Relaxed structures: Cd2Hg2SeTe3

In Cd2Hg2SeTe3, one Se atom in 4 was replaced by As or I. All runs used one cell of 32 atoms, in which the atoms and the lattice relaxed.

As substituting for Se in Cd2Hg2SeTe3 (P3m1), 1 in 4, spin-polarized, relaxed in PBEsol (GPAW):
{"group": "P3m1", "cell": {"a": 9.011, "c": 14.861}, "sites": [["As", "1a", 0, 0, 0.9375], ["Cd", "1a", 0, 0, 0.2473], ["Cd", "1b", "1/3", "2/3", 0.5074], ["Cd", "3d", 0.0028, 0.5014, 0.2475], ["Cd", "3d", 0.3348, 0.1674, 0.5019], ["Hg", "1a", 0, 0, 0.7662], ["Hg", "1b", "1/3", "2/3", 0.9843], ["Hg", "3d", 0.3177, 0.1589, 0.9894], ["Hg", "3d", 0.5021, 0.0041, 0.7626], ["Se", "3d", 0.5019, 0.0039, 0.9404], ["Te", "1a", 0, 0, 0.4363], ["Te", "1b", "1/3", "2/3", 0.1778], ["Te", "1b", "1/3", "2/3", 0.6951], ["Te", "3d", 0.0025, 0.5012, 0.4363], ["Te", "3d", 0.3324, 0.1662, 0.6896], ["Te", "3d", 0.3351, 0.1676, 0.1817]]}

I substituting for Se in Cd2Hg2SeTe3 (P3m1), 1 in 4, spin-polarized, relaxed in PBEsol (GPAW):
{"group": "P3m1", "cell": {"a": 9.168, "c": 14.811}, "sites": [["Cd", "1a", 0, 0, 0.2464], ["Cd", "1b", "1/3", "2/3", 0.5013], ["Cd", "3d", 0.3336, 0.1668, 0.5014], ["Cd", "3d", 0.5, 0, 0.2495], ["Hg", "1a", 0, 0, 0.7297], ["Hg", "1b", "1/3", "2/3", 0.9962], ["Hg", "3d", 0.0039, 0.5019, 0.7568], ["Hg", "3d", 0.3756, 0.1878, 0.9959], ["I", "1a", 0, 0, 0.9386], ["Se", "3d", 0.0059, 0.503, 0.9379], ["Te", "1a", 0, 0, 0.4374], ["Te", "1b", "1/3", "2/3", 0.1872], ["Te", "1b", "1/3", "2/3", 0.6914], ["Te", "3d", 0.0001, 0.5001, 0.4389], ["Te", "3d", 0.3345, 0.1673, 0.1854], ["Te", "3d", 0.3405, 0.1702, 0.6916]]}
